Computed properties of Bi3PS3Te3 (Pm)

This crystal was derived from Bi3SbS3Te3 (Pm; itself made from Bi2Te3 by substitution) by replacing Sb by P.

Method
VASP relaxed the cell in r2SCAN+rVV10, with PBE PAW potentials (P, S, Te, Bi_d), a 450 eV cutoff, Gaussian smearing of 0.02 eV. That geometry also served for the hybrid HSE06 (VASP). A copy was also relaxed with rev-vdW-DF2 (VASP).

Computing times, on virtual CPUs of a shared AMD EPYC server
Method | k-points | One run
r2SCAN+rVV10 (VASP) | 4×7×3 | 3.3 min on 6 CPUs
rev-vdW-DF2 (VASP) | 4×7×3 | 2.5 min on 8 CPUs
HSE06 (VASP) | 2×4×2 | 2.6 min on 16 CPUs
One run is the wall time to compute the 10-atom cell from scratch, at fixed geometry with those k-points, plus any analysis of its bands, orbitals and charges, which differs between methods.

A machine-learned potential finds that this structure, once disturbed, distorts and gains at least 47 meV per atom. Spin-orbit coupling is left out of the properties listed below, though the crystal holds Bi and Te. The formation energy's elemental references include orthorhombic P and the S8 molecule.

Structure
data_Bi3PS3Te3
_symmetry_space_group_name_H-M 'Pm'
_symmetry_Int_Tables_number 6
_cell_length_a 7.167
_cell_length_b 4.044
_cell_length_c 10.366
_cell_angle_alpha 90
_cell_angle_beta 104.9
_cell_angle_gamma 90
loop_
_atom_site_label
_atom_site_fract_x
_atom_site_fract_y
_atom_site_fract_z
S1 0.9909 0 0.0032
S2 0.3185 0.5 0.2983
S3 0.5162 0.5 0.0194
P1 0.4153 0 0.2056
Te1 0.7574 0 0.3541
Te2 0.2063 0 0.6378
Te3 0.6968 0.5 0.6497
Bi1 0.6042 0 0.8434
Bi2 0.0969 0.5 0.8175
Bi3 0.8975 0.5 0.171

Properties
Method | Band gap (eV) | Formation energy (eV/atom) | Volume per atom (Å³)
r2SCAN+rVV10 | 0.19 | −0.180 | 29.04
HSE06 | 0.42 | n/a | n/a
rev-vdW-DF2 | 0.15 | −0.190 | 28.44

The r2SCAN+rVV10 gap is so narrow that the bands may be crossed or inverted.